Relaxed structures: Pt2Cu3Al2

One point defect at a time was put into Pt2Cu3Al2: Al vacancy (next to 6 Al, 3 Cu and 3 Pt); Al vacancy (next to 6 Al and 6 Cu); Cu vacancy (next to 6 Al and 6 Cu). The perfect cell has 28 atoms. Its lattice was held, and the atoms relaxed.

A neutral Al vacancy (next to 6 Al, 3 Cu and 3 Pt) in Pt2Cu3Al2 (R3m), 28-atom cell, relaxed in r2SCAN:
{"group": "R3m", "cell": {"a": 5.528, "c": 43.36}, "sites": [["Al", "3a", 0, 0, 0.2855], ["Al", "9b", 0.1667, 0.3334, 0.6181], ["Al", "9b", 0.1679, 0.3359, 0.1912], ["Cu", "3a", 0, 0, 0.4291], ["Cu", "3a", 0, 0, 0.5701], ["Cu", "3a", 0, 0, 0.9977], ["Cu", "9b", 0.1677, 0.3354, 0.7622], ["Cu", "9b", 0.1677, 0.3355, 0.3311], ["Cu", "9b", 0.1682, 0.3364, 0.905], ["Pt", "3a", 0, 0, 0.1458], ["Pt", "3a", 0, 0, 0.7141], ["Pt", "9b", 0.1668, 0.3336, 0.0471], ["Pt", "9b", 0.1688, 0.3377, 0.4784]]}

A neutral Al vacancy (next to 6 Al, 3 Cu and 3 Pt) in Pt2Cu3Al2 (R3m), 28-atom cell, relaxed in PBEsol:
{"group": "R3m", "cell": {"a": 5.505, "c": 43.232}, "sites": [["Al", "3a", 0, 0, 0.2853], ["Al", "9b", 0.1667, 0.3334, 0.6182], ["Al", "9b", 0.1677, 0.3355, 0.1913], ["Cu", "3a", 0, 0, 0.4291], ["Cu", "3a", 0, 0, 0.5703], ["Cu", "3a", 0, 0, 0.9979], ["Cu", "9b", 0.1668, 0.3337, 0.9049], ["Cu", "9b", 0.1674, 0.3348, 0.3312], ["Cu", "9b", 0.1674, 0.3348, 0.7621], ["Pt", "3a", 0, 0, 0.1454], ["Pt", "3a", 0, 0, 0.714], ["Pt", "9b", 0.1668, 0.3336, 0.0472], ["Pt", "9b", 0.1688, 0.3375, 0.4782]]}

A neutral Al vacancy (next to 6 Al and 6 Cu) in Pt2Cu3Al2 (R3m), 28-atom cell, relaxed in r2SCAN:
{"group": "R3m", "cell": {"a": 5.528, "c": 43.36}, "sites": [["Al", "3a", 0, 0, 0.3583], ["Al", "9b", 0.1668, 0.3337, 0.6924], ["Al", "9b", 0.1669, 0.3337, 0.1184], ["Cu", "3a", 0, 0, 0.0726], ["Cu", "3a", 0, 0, 0.4967], ["Cu", "3a", 0, 0, 0.9283], ["Cu", "9b", 0.0024, 0.5012, 0.0715], ["Cu", "9b", 0.1679, 0.3357, 0.8308], ["Cu", "9b", 0.1683, 0.3366, 0.2619], ["Pt", "3a", 0, 0, 0.2141], ["Pt", "3a", 0, 0, 0.6454], ["Pt", "9b", 0.0007, 0.5004, 0.6449], ["Pt", "9b", 0.1668, 0.3335, 0.5465]]}

A neutral Al vacancy (next to 6 Al and 6 Cu) in Pt2Cu3Al2 (R3m), 28-atom cell, relaxed in PBEsol:
{"group": "R3m", "cell": {"a": 5.505, "c": 43.232}, "sites": [["Al", "3a", 0, 0, 0.3586], ["Al", "9b", 0.1668, 0.3337, 0.1185], ["Al", "9b", 0.1669, 0.3337, 0.6924], ["Cu", "3a", 0, 0, 0.0726], ["Cu", "3a", 0, 0, 0.4969], ["Cu", "3a", 0, 0, 0.9282], ["Cu", "9b", 0.0002, 0.5001, 0.0717], ["Cu", "9b", 0.1669, 0.3337, 0.8309], ["Cu", "9b", 0.1678, 0.3357, 0.2618], ["Pt", "3a", 0, 0, 0.2138], ["Pt", "3a", 0, 0, 0.6451], ["Pt", "9b", 0.0005, 0.5002, 0.6447], ["Pt", "9b", 0.1667, 0.3335, 0.5465]]}

A neutral Cu vacancy (next to 6 Al and 6 Cu) in Pt2Cu3Al2 (R3m), 28-atom cell, relaxed in r2SCAN:
{"group": "R3m", "cell": {"a": 5.528, "c": 43.36}, "sites": [["Al", "3a", 0, 0, 0.2839], ["Al", "3a", 0, 0, 0.8592], ["Al", "9b", 0.1669, 0.3337, 0.6179], ["Al", "9b", 0.1677, 0.3354, 0.1925], ["Cu", "3a", 0, 0, 0.4287], ["Cu", "3a", 0, 0, 0.9973], ["Cu", "9b", 0.0008, 0.5004, 0.5715], ["Cu", "9b", 0.0048, 0.5024, 0.9975], ["Cu", "9b", 0.1667, 0.3333, 0.762], ["Pt", "3a", 0, 0, 0.1456], ["Pt", "3a", 0, 0, 0.7132], ["Pt", "9b", 0.0004, 0.5002, 0.7136], ["Pt", "9b", 0.1671, 0.3341, 0.4784]]}

A neutral Cu vacancy (next to 6 Al and 6 Cu) in Pt2Cu3Al2 (R3m), 28-atom cell, relaxed in PBEsol:
{"group": "R3m", "cell": {"a": 5.505, "c": 43.232}, "sites": [["Al", "3a", 0, 0, 0.2841], ["Al", "3a", 0, 0, 0.8593], ["Al", "9b", 0.0004, 0.5002, 0.2845], ["Al", "9b", 0.168, 0.3359, 0.1927], ["Cu", "3a", 0, 0, 0.4287], ["Cu", "3a", 0, 0, 0.9974], ["Cu", "9b", 0.0007, 0.5003, 0.5715], ["Cu", "9b", 0.0043, 0.5021, 0.9976], ["Cu", "9b", 0.1668, 0.3336, 0.762], ["Pt", "3a", 0, 0, 0.1455], ["Pt", "3a", 0, 0, 0.7133], ["Pt", "9b", 0.0004, 0.5002, 0.7136], ["Pt", "9b", 0.167, 0.334, 0.4782]]}
